MnPdCo5Ni (Amm2)

MnPdCo5Ni was built from FePdNi6 (P-6m2) by replacing Fe by Mn, then replacing 83.3% of the Ni by Co in an ordered pattern.

Structure relaxed by r2SCAN in the program VASP. Relaxed separately: PBEsol (GPAW) and the machine-learned potential PET-OMat-S.

Computing times, on virtual CPUs of a shared AMD EPYC server
Method | k-points | One run
r2SCAN (VASP) | 9×9×9 | not given
PBEsol (GPAW) | 9×9×9 | 9 min on 8 CPUs
PET-OMat-S | n/a | under 1 s on 1 CPU
PBEsol+DMFT (w2dynamics) | 8×8×8 | not given
One run is the wall time to compute the 8-atom cell from scratch, at fixed geometry with those k-points, plus any analysis of its bands, orbitals and charges, which differs between methods. DMFT's k-points and times are for primitive cells, which can have fewer atoms, and one run covers its bands and all the iterations of its loop.

r2SCAN tends to overstate a metal's moments. The formation energy's elemental references include antiferromagnetic fcc Mn. The density of states is a broadened average over interpolated bands, and can be 20% or more from the value at the Fermi level itself. The spins were started parallel, and another order may lie lower.

The crystal is orthorhombic (Amm2). Its primitive cell in extended XYZ format, in Å:
8
Lattice="5.0123 0 0 -2.5061 4.4877 0 0 0 4.1879" pbc="T T T"
Mn 2.506 4.42 0
Co 1.263 2.19 0
Co 3.749 2.19 0
Co 3.812 0.81 2.094
Co 1.201 0.81 2.094
Co 2.506 2.876 2.094
Ni 2.506 0.057 0
Pd 0 3.103 2.094

Formation energy (eV/atom): r2SCAN gives 0.019, PBEsol gives 0.095, PET-OMat-S gives 0.054
Spin moment per atom (μB): r2SCAN gives 1.75, PBEsol gives 1.50
Volume per atom (Å³): r2SCAN gives 11.78, PBEsol gives 11.27, PET-OMat-S gives 11.69
Bulk modulus (GPa): PET-OMat-S gives 135
Density of states within 0.4 eV of E_F (states/eV per atom): r2SCAN gives 0.78, PBEsol gives 1.32

It has no band gap in r2SCAN, and the states at the Fermi level are mainly Co d. Dynamical mean-field theory (PBEsol+DMFT in w2dynamics; U = 7.3 eV and J = 0.88 eV on Co d; U = 6 eV and J = 0.76 eV on Mn d; U = 8.5 eV and J = 0.93 eV on Ni d; U = 5.1 eV and J = 0.7 eV on Pd d) describes the paramagnet at 600 K. Such results depend on U and J. The paramagnet is a metal whose carriers scatter off the localised d electrons of Mn, so no mass enhancement is given. It has unscreened d moments of up to 3.3 μB.

At 0 K, PET-OMat-S finds no imaginary vibration in a supercell of 64 atoms. Its r2SCAN energy of mixing from MnPdNi6 and MnPdCo6 in the P-6m2 structure is −5 meV/atom.